Crystal record: Ti3PtS4Se4 (P3m1)

Ti3PtS4Se4 was built from PtSSe (P3m1) by replacing 75% of the Pt by Zr in an ordered pattern, then replacing Zr by Ti.

Method
r2SCAN+D3(BJ): meta-GGA DFT (our DFT code), gave the structure
HSE06+D3(BJ): hybrid DFT (our DFT code), relaxed for itself

Computing times, on virtual CPUs of a shared AMD EPYC server
Method | k-points | One run
r2SCAN+D3(BJ) (our DFT code) | 4×4×4 | 54 s on 1 CPU
r2SCAN+rVV10 (our DFT code) | 4×4×4 | 41 s on 1 CPU
HISS (our DFT code) | 2×2×2 | 59 s on 1 CPU
HSE06+D3(BJ) (our DFT code) | 3×3×3 | 67 s on 2 CPUs
One run is the wall time to compute the 12-atom cell from scratch, at fixed geometry with those k-points, plus any analysis of its bands, orbitals and charges, which differs between methods. Semilocal runs correct the energies, forces and stresses of HSE06+D3(BJ) (our DFT code) for a coarse k-mesh, and a single run's time leaves them out.

A machine-learned potential finds that this structure, once disturbed, distorts and gains at least 11 meV per atom. Spin-orbit coupling is left out of the properties listed below, though the crystal holds Pt. The formation energy's elemental references include the S8 molecule. HSE06+D3(BJ) (our DFT code): In tests on layered crystals, this functional made a layer's own lattice about 1% too small, and put the layers about 3% too close. The HSE06+D3(BJ) k-mesh is coarse, which can put its gap about 0.05 eV off.

Structure
The crystal is trigonal (P3m1). Its primitive cell in POSCAR format:
Ti3PtS4Se4
1.0
0 0 -5.8789
-3.4774 -6.023 0
-6.9548 0 0
S Se Ti Pt
4 4 3 1
Direct
0.2379 0.8333 0.8333
0.2312 0.8287 0.3357
0.2312 0.3357 0.8287
0.2312 0.3357 0.3357
0.7361 0.6676 0.1649
0.7361 0.6676 0.6676
0.7403 0.1667 0.1667
0.7361 0.1649 0.6676
0.0119 0.0015 0.0015
0.0119 0.0015 0.497
0.0119 0.497 0.0015
0.9873 0.5 0.5

Properties
Property | r2SCAN+D3(BJ) | HSE06+D3(BJ)
Band gap (eV) | 0.32 | 0.49
Formation energy (eV/atom) | −1.153 | −1.154
Volume per atom (Å³) | 20.52 | 19.13
Harmonic-mean electron mass (m_e) | n/a | 0.457

In r2SCAN+D3(BJ) the gap is indirect; the valence edge is mainly Se p and S p; the conduction edge is mainly Ti d. The hybrid HISS in our DFT code disagrees on the band gap, giving 1.01 eV. LDA in the program VASP disagrees on the band gap, giving 0.05 eV. The tight-binding model GFN1-xTB has no result, as it relaxes the crystal to another structure.

Stability
At 0 K, r2SCAN+D3(BJ) finds it unstable, with imaginary vibration at the zone centre (down to 120i cm⁻¹).